Relaxed structures: Sn4Ge2S3Te3

In Sn4Ge2S3Te3, one Te atom in 6 (next to 6 Sn) was replaced by As, Sb or Bi. All runs used one cell of 24 atoms, in which the atoms and the lattice relaxed.

Sn4Ge2S3Te3 (Pm), relaxed in r2SCAN+SOC:
{"group": "Pm", "cell": {"a": 7.21, "b": 4.179, "c": 11.152, "beta": 90.36}, "sites": [["Ge", "1a", 0.0061, 0, 0.5012], ["Ge", "1b", 0.4943, 0.5, 0.4982], ["S", "1a", 0.6671, 0, 0.6884], ["S", "1a", 0.9968, 0, 0.0216], ["S", "1b", 0.1696, 0.5, 0.6715], ["Sn", "1a", 0.3318, 0, 0.7915], ["Sn", "1a", 0.6865, 0, 0.1487], ["Sn", "1b", 0.1465, 0.5, 0.1425], ["Sn", "1b", 0.8382, 0.5, 0.7997], ["Te", "1a", 0.3321, 0, 0.3649], ["Te", "1b", 0.4983, 0.5, 0.0006], ["Te", "1b", 0.8327, 0.5, 0.3712]]}

Sn4Ge2S3Te3 (Pm), relaxed in HSE06:
{"group": "Pm", "cell": {"a": 7.217, "b": 4.174, "c": 10.981, "beta": 90.25}, "sites": [["Ge", "1a", 0.0073, 0, 0.5034], ["Ge", "1b", 0.4922, 0.5, 0.5008], ["S", "1a", 0.6661, 0, 0.6864], ["S", "1a", 0.9965, 0, 0.0195], ["S", "1b", 0.1721, 0.5, 0.6682], ["Sn", "1a", 0.3317, 0, 0.7924], ["Sn", "1a", 0.6873, 0, 0.151], ["Sn", "1b", 0.1452, 0.5, 0.1437], ["Sn", "1b", 0.8364, 0.5, 0.8006], ["Te", "1a", 0.3326, 0, 0.3634], ["Te", "1b", 0.4993, 0.5, 0.0002], ["Te", "1b", 0.8334, 0.5, 0.3703]]}

As substituting for Te (next to 6 Sn) in Sn4Ge2S3Te3 (Pm), 1 in 6, relaxed in r2SCAN:
24
Lattice="-7.1275 -4.1239 -0.0216 7.1275 -4.1239 0.0216 0.0307 4.1239 10.9405" pbc="T T T"
Te -3.561 -2.062 0.002
S 0.012 -4.102 0.149
S 0.012 -0.022 0.149
Sn -1.198 -6.186 1.445
Sn -4.815 -4.268 1.515
Sn 2.312 -3.98 1.537
Sn -1.026 -2.062 1.567
Te -2.354 -4.129 3.967
Te -5.929 -2.062 3.958
Te -2.354 0.006 3.967
Te 1.206 -2.062 4.079
Ge -3.547 -2.062 5.443
Ge -0.01 -4.167 5.507
Ge 3.641 -2.062 5.525
Ge -0.01 0.044 5.507
S -1.185 -2.062 7.358
S -1.193 2.062 7.437
S -4.726 0.001 7.505
S 2.402 -0.001 7.526
Sn 1.17 -2.062 8.776
Sn -2.362 -0.054 8.776
Sn 4.766 0.054 8.797
Sn 1.248 2.062 8.879
As -3.54 -2.062 10.909

As substituting for Te (next to 6 Sn) in Sn4Ge2S3Te3 (Pm), 1 in 6, relaxed in PBEsol:
24
Lattice="-7.0988 -4.0987 -0.017 7.0988 -4.0987 0.017 0.0254 4.0987 10.3446" pbc="T T T"
Sn -1.176 -6.148 1.406
Sn -4.817 -4.243 1.517
Sn 2.282 -3.954 1.534
Sn -1.004 -2.049 1.546
Te -2.347 -4.106 3.694
Te -5.91 -2.049 3.705
Te -2.347 0.008 3.694
Te 1.202 -2.049 3.868
Ge -3.539 -2.049 5.233
Ge -0.025 -4.166 5.316
Ge 3.644 -2.049 5.346
Ge -0.025 0.067 5.316
S -1.183 -2.049 6.874
S -1.183 2.049 6.933
S -4.706 -0.003 6.994
S 2.393 0.003 7.011
Sn 1.149 -2.049 8.341
Sn -2.356 -0.08 8.359
Sn 4.743 0.08 8.376
Sn 1.24 2.049 8.443
As -3.525 -2.049 10.264
Te 3.58 -2.049 10.341
S 0.033 0.006 10.341
S 0.033 4.092 10.341

As substituting for Te (next to 6 Sn) in Sn4Ge2S3Te3 (Pm), 1 in 6, relaxed in r2SCAN+SOC:
24
Lattice="-7.1169 -4.1172 -0.0197 7.1169 -4.1172 0.0197 0.0275 4.1172 11.0272" pbc="T T T"
Te -3.556 -2.059 0.001
S 0.011 -4.095 0.158
S 0.011 -0.022 0.158
Sn -1.196 -6.176 1.449
Sn -4.806 -4.26 1.515
Sn 2.311 -3.974 1.535
Sn -1.026 -2.059 1.574
Te -2.353 -4.122 4.012
Te -5.922 -2.059 4
Te -2.353 0.005 4.012
Te 1.203 -2.059 4.118
Ge -0.009 -4.156 5.546
Ge -3.542 -2.059 5.487
Ge -0.009 0.039 5.546
Ge 3.632 -2.059 5.567
S -1.187 -2.059 7.417
S -1.197 2.059 7.505
S -4.722 0.003 7.574
S 2.394 -0.003 7.594
Sn 1.162 -2.059 8.842
Sn -2.358 -0.053 8.835
Sn 4.759 0.053 8.855
Sn 1.243 2.059 8.944
As -3.538 -2.059 10.997

Sb substituting for Te (next to 6 Sn) in Sn4Ge2S3Te3 (Pm), 1 in 6, relaxed in r2SCAN:
24
Lattice="-7.1603 -4.1429 -0.0298 7.1603 -4.1429 0.0298 0.0421 4.1429 11.0992" pbc="T T T"
Te -3.574 -2.071 0
S 0.023 -4.141 0.213
S 0.023 -0.002 0.213
Sn -1.105 -6.214 1.53
Sn -4.881 -4.196 1.584
Sn 2.279 -4.09 1.614
Sn -1.031 -2.071 1.598
Te -2.357 -4.144 4.042
Te -2.357 0.001 4.042
Te -5.949 -2.071 4.061
Te 1.214 -2.071 4.126
Ge -3.539 -2.071 5.52
Ge -0.015 -4.165 5.573
Ge 3.681 -2.071 5.592
Ge -0.015 0.022 5.573
S -1.186 -2.071 7.461
S 5.929 -2.071 7.46
S -4.745 0.003 7.618
S 2.415 -0.003 7.648
Sn -2.362 -0.024 8.825
Sn 1.185 -2.071 8.905
Sn 4.799 0.024 8.855
Sn 1.245 2.071 8.938
Sb -3.535 -2.071 11.037

Sb substituting for Te (next to 6 Sn) in Sn4Ge2S3Te3 (Pm), 1 in 6, relaxed in PBEsol:
24
Lattice="-7.1356 -4.1224 -0.0248 7.1356 -4.1224 0.0248 0.037 4.1224 10.4392" pbc="T T T"
S 0.019 -4.12 0.02
S 0.019 -0.002 0.02
Sn -1.067 -6.184 1.473
Sn -1.004 -2.061 1.532
Sn -4.9 -4.179 1.58
Sn 2.235 -4.066 1.605
Te -2.351 -4.125 3.731
Te -2.351 0.002 3.731
Te -5.927 -2.061 3.823
Te 1.206 -2.061 3.885
Ge -3.515 -2.061 5.288
Ge -0.042 -4.162 5.363
Ge 3.668 -2.061 5.355
Ge -0.042 0.039 5.363
S -1.173 -2.061 6.938
S 5.941 -2.061 6.946
S -4.724 0.007 7.061
S 2.412 -0.007 7.086
Sn 1.172 -2.061 8.418
Sn -2.36 -0.036 8.37
Sn 4.775 0.036 8.395
Sn 1.222 2.061 8.454
Sb -3.518 -2.061 10.373
Te 3.613 -2.061 10.436

Sb substituting for Te (next to 6 Sn) in Sn4Ge2S3Te3 (Pm), 1 in 6, relaxed in r2SCAN+SOC:
24
Lattice="-7.1566 -4.1411 -0.0301 7.1566 -4.1411 0.0301 0.0424 4.1411 11.1274" pbc="T T T"
Te -3.573 -2.071 -0.001
S 0.023 -4.138 0.214
S 0.023 -0.003 0.214
Sn -1.104 -6.212 1.53
Sn -4.878 -4.195 1.582
Sn 2.279 -4.087 1.612
Sn -1.03 -2.071 1.595
Te -2.356 -4.142 4.059
Te -5.946 -2.071 4.076
Te 1.213 -2.071 4.141
Te -2.356 0.001 4.059
Ge -3.537 -2.071 5.536
Ge -0.014 -4.163 5.589
Ge 3.673 -2.071 5.606
Ge -0.014 0.022 5.589
S -1.186 -2.071 7.483
S 5.933 -2.071 7.483
S -4.743 0.003 7.64
S 2.414 -0.003 7.67
Sn -2.36 -0.024 8.845
Sn 1.184 -2.071 8.925
Sn 4.797 0.024 8.875
Sn 1.242 2.071 8.958
Sb -3.532 -2.071 11.062

Bi substituting for Te (next to 6 Sn) in Sn4Ge2S3Te3 (Pm), 1 in 6, relaxed in r2SCAN:
24
Lattice="-7.1633 -4.1459 -0.0399 7.1633 -4.1459 0.0399 0.0565 4.1459 11.245" pbc="T T T"
Te -3.579 -2.073 -0.004
S 0.035 -4.147 0.278
S 0.035 0.001 0.278
Sn -1.071 -6.219 1.596
Sn -4.884 -4.175 1.619
Sn -1.043 -2.073 1.623
Sn 2.279 -4.117 1.659
Te -2.352 -4.145 4.114
Te -5.94 -2.073 4.107
Te -2.352 -0.001 4.114
Te 1.215 -2.073 4.178
Ge -0.01 -4.16 5.632
Ge -3.534 -2.073 5.584
Ge -0.01 0.014 5.632
Ge 3.665 -2.073 5.651
S -1.171 -2.073 7.523
S 5.946 -2.073 7.549
S -4.744 0.014 7.711
S 2.419 -0.014 7.751
Sn -2.349 -0.01 8.886
Sn 4.814 0.01 8.925
Sn 1.188 -2.073 9.015
Sn 1.237 2.073 9.019
Bi -3.499 -2.073 11.175

Bi substituting for Te (next to 6 Sn) in Sn4Ge2S3Te3 (Pm), 1 in 6, relaxed in PBEsol:
24
Lattice="-7.156 -4.1332 -0.0296 7.156 -4.1332 0.0296 0.0445 4.1332 10.4755" pbc="T T T"
S 0.025 -4.13 0.045
S 0.025 -0.003 0.045
Sn -1.028 -6.2 1.51
Sn -1.013 -2.067 1.527
Sn -4.934 -4.161 1.603
Sn 2.222 -4.105 1.632
Te -2.35 -4.134 3.751
Te -2.35 0.001 3.751
Te -5.934 -2.067 3.858
Te 1.21 -2.067 3.896
Ge -3.506 -2.067 5.301
Ge -0.042 -4.152 5.381
Ge 3.667 -2.067 5.358
Ge -0.042 0.019 5.381
S -1.155 -2.067 6.947
S 5.966 -2.067 6.969
S -4.741 0.022 7.08
S 2.415 -0.022 7.109
Sn 1.18 -2.067 8.45
Sn -2.366 -0.01 8.358
Sn 4.79 0.01 8.387
Sn 1.214 2.067 8.456
Bi -3.508 -2.067 10.414
Te 3.631 -2.067 10.472

Bi substituting for Te (next to 6 Sn) in Sn4Ge2S3Te3 (Pm), 1 in 6, relaxed in r2SCAN+SOC:
24
Lattice="-7.1689 -4.142 -0.0351 7.1689 -4.142 0.0351 0.0487 4.142 11.2866" pbc="T T T"
Te -3.587 -2.071 0.002
S 0.033 -4.145 0.289
S 0.033 0.003 0.289
Sn -1.076 -6.213 1.604
Sn -4.891 -4.171 1.629
Sn -1.048 -2.071 1.627
Sn 2.278 -4.113 1.664
Te -2.355 -4.141 4.14
Te -5.947 -2.071 4.122
Te -2.355 -0.001 4.14
Te 1.212 -2.071 4.198
Ge -0.009 -4.156 5.649
Ge -3.537 -2.071 5.606
Ge -0.009 0.014 5.649
Ge 3.663 -2.071 5.668
S -1.181 -2.071 7.55
S 5.948 -2.071 7.576
S -4.752 0.014 7.745
S 2.417 -0.014 7.78
Sn -2.353 -0.006 8.913
Sn 4.816 0.006 8.948
Sn 1.185 -2.071 9.04
Sn 1.227 2.071 9.041
Bi -3.511 -2.071 11.214
